Relaxed structures: NiAg2Al3

Biaxial strain was applied to NiAg2Al3 in the (001) plane. Positive strain is tensile. Indices refer to the conventional cell of the ordered crystal (P4/mmm). The atoms and the rest of the lattice relaxed, so that the only stress is the imposed one.

NiAg2Al3 (P4/mmm), relaxed in PBEsol (SIESTA):
{"group": "P4/mmm", "cell": {"a": 2.951, "c": 10.054}, "sites": [["Ag", "2h", 0.5, 0.5, 0.1815], ["Al", "1a", 0, 0, 0], ["Al", "2g", 0, 0, 0.3645], ["Ni", "1d", 0.5, 0.5, 0.5]]}

NiAg2Al3 (P4/mmm), -1.5% biaxial strain in the (001) plane, relaxed in PBE (VASP):
{"group": "P4/mmm", "cell": {"a": 2.909, "c": 10.689}, "sites": [["Ag", "2h", 0.5, 0.5, 0.1825], ["Al", "1a", 0, 0, 0], ["Al", "2g", 0, 0, 0.3672], ["Ni", "1d", 0.5, 0.5, 0.5]]}

NiAg2Al3 (P4/mmm), -1.5% biaxial strain in the (001) plane, relaxed in PBEsol (SIESTA):
{"group": "P4/mmm", "cell": {"a": 2.907, "c": 10.33}, "sites": [["Ag", "2h", 0.5, 0.5, 0.1814], ["Al", "1a", 0, 0, 0], ["Al", "2g", 0, 0, 0.365], ["Ni", "1d", 0.5, 0.5, 0.5]]}

NiAg2Al3 (P4/mmm), -0.75% biaxial strain in the (001) plane, relaxed in PBE (VASP):
{"group": "P4/mmm", "cell": {"a": 2.932, "c": 10.547}, "sites": [["Ag", "2h", 0.5, 0.5, 0.1823], ["Al", "1a", 0, 0, 0], ["Al", "2g", 0, 0, 0.3669], ["Ni", "1d", 0.5, 0.5, 0.5]]}

NiAg2Al3 (P4/mmm), -0.75% biaxial strain in the (001) plane, relaxed in PBEsol (SIESTA):
{"group": "P4/mmm", "cell": {"a": 2.93, "c": 10.191}, "sites": [["Ag", "2h", 0.5, 0.5, 0.1814], ["Al", "1a", 0, 0, 0], ["Al", "2g", 0, 0, 0.3648], ["Ni", "1d", 0.5, 0.5, 0.5]]}

NiAg2Al3 (P4/mmm), +0.75% biaxial strain in the (001) plane, relaxed in PBE (VASP):
{"group": "P4/mmm", "cell": {"a": 2.976, "c": 10.23}, "sites": [["Ag", "2h", 0.5, 0.5, 0.1821], ["Al", "1a", 0, 0, 0], ["Al", "2g", 0, 0, 0.366], ["Ni", "1d", 0.5, 0.5, 0.5]]}

NiAg2Al3 (P4/mmm), +0.75% biaxial strain in the (001) plane, relaxed in PBEsol (SIESTA):
{"group": "P4/mmm", "cell": {"a": 2.974, "c": 9.93}, "sites": [["Ag", "2h", 0.5, 0.5, 0.1814], ["Al", "1a", 0, 0, 0], ["Al", "2g", 0, 0, 0.3639], ["Ni", "1d", 0.5, 0.5, 0.5]]}

NiAg2Al3 (P4/mmm), +1.5% biaxial strain in the (001) plane, relaxed in PBE (VASP):
{"group": "P4/mmm", "cell": {"a": 2.998, "c": 10.105}, "sites": [["Ag", "2h", 0.5, 0.5, 0.1818], ["Al", "1a", 0, 0, 0], ["Al", "2g", 0, 0, 0.3655], ["Ni", "1d", 0.5, 0.5, 0.5]]}

NiAg2Al3 (P4/mmm), +1.5% biaxial strain in the (001) plane, relaxed in PBEsol (SIESTA):
{"group": "P4/mmm", "cell": {"a": 2.996, "c": 9.819}, "sites": [["Ag", "2h", 0.5, 0.5, 0.1809], ["Al", "1a", 0, 0, 0], ["Al", "2g", 0, 0, 0.3633], ["Ni", "1d", 0.5, 0.5, 0.5]]}

NiAg2Al3 (P4/mmm), +1.5% biaxial strain in the (001) plane, other dimensions held, relaxed in PBE (VASP):
{"group": "P4/mmm", "cell": {"a": 2.998, "c": 10.382}, "sites": [["Ag", "2h", 0.5, 0.5, 0.1827], ["Al", "1a", 0, 0, 0], ["Al", "2g", 0, 0, 0.3671], ["Ni", "1d", 0.5, 0.5, 0.5]]}

NiAg2Al3 (P4/mmm), +1.5% biaxial strain in the (001) plane, other dimensions held, relaxed in PBEsol (SIESTA):
{"group": "P4/mmm", "cell": {"a": 2.996, "c": 10.052}, "sites": [["Ag", "2h", 0.5, 0.5, 0.1817], ["Al", "1a", 0, 0, 0], ["Al", "2g", 0, 0, 0.3647], ["Ni", "1d", 0.5, 0.5, 0.5]]}
